Relaxed structures: Sc2InN3

In Sc2InN3, every In atom was replaced by Al, Ga or Y. Each began in the structure of Sc2InN3, and the atoms and the lattice relaxed within its symmetry.

Sc2InN3 (C2/m), relaxed in LAK (VASP):
{"group": "C2/m", "cell": {"a": 16.834, "b": 3.259, "c": 5.613, "beta": 109.06}, "sites": [["In", "4i", 0.1654, 0.5, 0.8297], ["N", "4i", 0.0806, 0, 0.9182], ["N", "4i", 0.0809, 0.5, 0.4065], ["N", "4i", 0.2485, 0.5, 0.2594], ["Sc", "2b", 0, 0.5, 0], ["Sc", "2c", 0, 0, 0.5], ["Sc", "4i", 0.1663, 0, 0.3308]]}

Sc2AlN3 (C2/m), relaxed in LAK (VASP):
{"group": "C2/m", "cell": {"a": 16.095, "b": 3.105, "c": 5.388, "beta": 109.09}, "sites": [["Al", "4i", 0.1692, 0.5, 0.8381], ["N", "4i", 0.0866, 0.5, 0.4235], ["N", "4i", 0.0885, 0, 0.9139], ["N", "4i", 0.2462, 0, 0.769], ["Sc", "2b", 0, 0.5, 0], ["Sc", "2c", 0, 0, 0.5], ["Sc", "4i", 0.1692, 0, 0.3303]]}

Sc2GaN3 (C2/m), relaxed in LAK (VASP):
{"group": "C2/m", "cell": {"a": 16.239, "b": 3.147, "c": 5.46, "beta": 108.32}, "sites": [["Ga", "4i", 0.168, 0.5, 0.8337], ["N", "4i", 0.0838, 0.5, 0.4111], ["N", "4i", 0.0863, 0, 0.9139], ["N", "4i", 0.2463, 0, 0.7577], ["Sc", "2b", 0, 0.5, 0], ["Sc", "2c", 0, 0, 0.5], ["Sc", "4i", 0.1682, 0, 0.3274]]}

Sc2YN3 (C2/m), relaxed in PBE (VASP):
{"group": "C2/m", "cell": {"a": 17.098, "b": 3.292, "c": 5.702, "beta": 109.48}, "sites": [["N", "4i", 0.0797, 0, 0.2412], ["N", "4i", 0.0805, 0.5, 0.7521], ["N", "4i", 0.2474, 0.5, 0.2319], ["Sc", "2b", 0, 0.5, 0], ["Sc", "2c", 0, 0, 0.5], ["Sc", "4i", 0.1655, 0, 0.9975], ["Y", "4i", 0.1647, 0.5, 0.4998]]}

Sc2YN3 (C2/m), relaxed in LAK (VASP):
{"group": "C2/m", "cell": {"a": 17.19, "b": 3.307, "c": 5.731, "beta": 109.47}, "sites": [["N", "4i", 0.0796, 0, 0.9181], ["N", "4i", 0.0804, 0.5, 0.4084], ["N", "4i", 0.2472, 0.5, 0.2633], ["Sc", "2b", 0, 0.5, 0], ["Sc", "2c", 0, 0, 0.5], ["Sc", "4i", 0.1655, 0, 0.3327], ["Y", "4i", 0.1646, 0.5, 0.8289]]}

Sc2GaN3 (C2/m), held on the lattice of Sc2InN3, relaxed in PBE (VASP):
{"group": "C2/m", "cell": {"a": 16.777, "b": 3.253, "c": 5.595, "beta": 108.89}, "sites": [["Ga", "4i", 0.1687, 0.5, 0.8366], ["N", "4i", 0.0829, 0.5, 0.4079], ["N", "4i", 0.0851, 0, 0.9156], ["N", "4i", 0.2475, 0, 0.7571], ["Sc", "2b", 0, 0.5, 0], ["Sc", "2c", 0, 0, 0.5], ["Sc", "4i", 0.1666, 0, 0.3261]]}
